Relaxed structures: MnCN2

In MnCN2, one N atom in 16 was replaced by O or P. All runs used one cell of 32 atoms, in which the atoms and the lattice relaxed.

O substituting for N in MnCN2 (R-3m), 1 in 16, spin-polarized, relaxed in r2SCAN:
{"group": "R3m", "cell": {"a": 6.622, "c": 28.762}, "sites": [["C", "3a", 0, 0, 0.2517], ["C", "3a", 0, 0, 0.7487], ["C", "9b", 0.0017, 0.5008, 0.75], ["C", "9b", 0.1673, 0.3345, 0.5827], ["Mn", "3a", 0, 0, 0.4995], ["Mn", "3a", 0, 0, 0.9997], ["Mn", "9b", 0.0049, 0.5024, 0.9988], ["Mn", "9b", 0.174, 0.3481, 0.8361], ["N", "3a", 0, 0, 0.209], ["N", "3a", 0, 0, 0.2943], ["N", "3a", 0, 0, 0.7073], ["N", "9b", 0.0005, 0.5003, 0.7073], ["N", "9b", 0.002, 0.501, 0.2921], ["N", "9b", 0.0031, 0.5015, 0.7929], ["N", "9b", 0.1693, 0.3385, 0.5398], ["O", "3a", 0, 0, 0.7909]]}

O substituting for N in MnCN2 (R-3m), 1 in 16, spin-polarized, relaxed in PBEsol:
{"group": "R3m", "cell": {"a": 6.466, "c": 28.671}, "sites": [["C", "3a", 0, 0, 0.2519], ["C", "3a", 0, 0, 0.7484], ["C", "9b", 0.002, 0.501, 0.75], ["C", "9b", 0.1674, 0.3348, 0.5827], ["Mn", "3a", 0, 0, 0.4995], ["Mn", "3a", 0, 0, 0.9997], ["Mn", "9b", 0.0048, 0.5024, 0.9989], ["Mn", "9b", 0.1745, 0.349, 0.836], ["N", "3a", 0, 0, 0.2088], ["N", "3a", 0, 0, 0.295], ["N", "3a", 0, 0, 0.7064], ["N", "9b", 0.0005, 0.5002, 0.7068], ["N", "9b", 0.0021, 0.5011, 0.2926], ["N", "9b", 0.0028, 0.5014, 0.7934], ["N", "9b", 0.1694, 0.3387, 0.5394], ["O", "3a", 0, 0, 0.7909]]}

P substituting for N in MnCN2 (R-3m), 1 in 16, spin-polarized, relaxed in r2SCAN:
{"group": "R3m", "cell": {"a": 6.741, "c": 28.886}, "sites": [["C", "3a", 0, 0, 0.248], ["C", "3a", 0, 0, 0.7643], ["C", "9b", 0.0039, 0.5019, 0.2496], ["C", "9b", 0.1671, 0.3343, 0.082], ["Mn", "3a", 0, 0, 0.4984], ["Mn", "3a", 0, 0, 0.9996], ["Mn", "9b", 0.0174, 0.5087, 0.9974], ["Mn", "9b", 0.1689, 0.3378, 0.8342], ["N", "3a", 0, 0, 0.2055], ["N", "3a", 0, 0, 0.2905], ["N", "3a", 0, 0, 0.8067], ["N", "9b", 0.0016, 0.5008, 0.7913], ["N", "9b", 0.0112, 0.5056, 0.2071], ["N", "9b", 0.1684, 0.3369, 0.0393], ["N", "9b", 0.1686, 0.3372, 0.6255], ["P", "3a", 0, 0, 0.7084]]}

P substituting for N in MnCN2 (R-3m), 1 in 16, spin-polarized, relaxed in PBEsol:
{"group": "R3m", "cell": {"a": 6.565, "c": 28.796}, "sites": [["C", "3a", 0, 0, 0.264], ["C", "3a", 0, 0, 0.7476], ["C", "9b", 0.0047, 0.5023, 0.7498], ["C", "9b", 0.1675, 0.335, 0.5821], ["Mn", "3a", 0, 0, 0.4996], ["Mn", "3a", 0, 0, 0.9987], ["Mn", "9b", 0.0178, 0.5089, 0.4973], ["Mn", "9b", 0.1681, 0.3362, 0.3338], ["N", "3a", 0, 0, 0.3072], ["N", "3a", 0, 0, 0.7047], ["N", "3a", 0, 0, 0.7906], ["N", "9b", 0.0005, 0.5003, 0.2917], ["N", "9b", 0.012, 0.506, 0.7069], ["N", "9b", 0.1684, 0.3367, 0.1262], ["N", "9b", 0.1687, 0.3375, 0.5389], ["P", "3a", 0, 0, 0.2077]]}
